Crystal record: Ti9Co2P4 (P4/mbm)

The starting structure is that of Zr9Ni2P4 (P4/mbm), with Ni replaced by Co, and Zr replaced by Ti.

VASP relaxed the atoms and the lattice in PBE, with PBE PAW potentials (P, Ti_pv, Co), a 520 eV cutoff, Gaussian smearing of 0.1 eV and 3×3×8 k-points along the computed cell's own vectors. The spins are collinear and spin–orbit coupling is left out, so no moment has an orbital part. An atom's moment is the part within a sphere round it, so the atoms' moments needn't add up to the cell's.

Computing times, on virtual CPUs of a shared server
Method | k-points | Work | Runs | Total CPU time
PBE (VASP) | 3×3×8 | 1 cell of 30 atoms, relaxed | 4 | 6.9 h
A total includes any relaxation, mostly from another method's geometry, and further runs for band edges, spin states, other properties or references, whose cells and meshes can differ.

The PBE formation energy is against the pure elements, each relaxed by the same method, and has no fitted corrections. In a test on known compounds, such values lay typically 0.05 eV per atom from measured enthalpies, and over 0.18 in one case of ten. It doesn't show whether the crystal is stable against other compounds.

Net spin moment of the 30-atom cell: PBE gives 0.01 μB
Formation energy: PBE gives −0.897 eV/atom
Volume: PBE gives 14.47 Å³ per atom

In PBE the state given has no atom with a moment of 0.1 μB or more, and no gap or one of under 0.1 eV. Its spins started with sizes of 2.5 μB on Co. The crystal was first relaxed from a start with parallel spins, and two other patterns of signs were then tried at that geometry. Both ended with much the same moments as the first. An order that wasn't tried may lie lower. The relaxation kept the symmetry of the atoms and their starting spins. Any distortions of under 0.02 Å were then averaged out.

The crystal is tetragonal (P4/mbm). Its 30-atom cell in fractional coordinates:
a, b, c = 11.272, 11.272, 3.418 Å; α, β, γ = 90°, 90°, 90°
P 0.2262 0.0519 0
P 0.0519 0.7738 0
P 0.9481 0.2262 0
P 0.7738 0.9481 0
P 0.2738 0.5519 0
P 0.7262 0.4481 0
P 0.5519 0.7262 0
P 0.4481 0.2738 0
Ti 0 0 0
Ti 0.5 0.5 0
Ti 0.106 0.1788 0.5
Ti 0.1788 0.894 0.5
Ti 0.8212 0.106 0.5
Ti 0.894 0.8212 0.5
Ti 0.394 0.6788 0.5
Ti 0.606 0.3212 0.5
Ti 0.6788 0.606 0.5
Ti 0.3212 0.394 0.5
Ti 0.0953 0.4047 0
Ti 0.4047 0.9047 0
Ti 0.5953 0.0953 0
Ti 0.9047 0.5953 0
Ti 0.3846 0.1154 0.5
Ti 0.1154 0.6154 0.5
Ti 0.8846 0.3846 0.5
Ti 0.6154 0.8846 0.5
Co 0.2492 0.2508 0
Co 0.2508 0.7508 0
Co 0.7492 0.2492 0
Co 0.7508 0.7492 0

Spin moments in μB, in the same order of atoms:
PBE: 0.00 0.00 0.00 0.00 0.00 0.00 0.00 0.00 0.00 0.00 0.00 0.00 0.00 0.00 0.00 0.00 0.00 0.00 0.00 0.00 0.00 0.00 0.00 0.00 0.00 0.00 0.00 0.00 0.00 0.00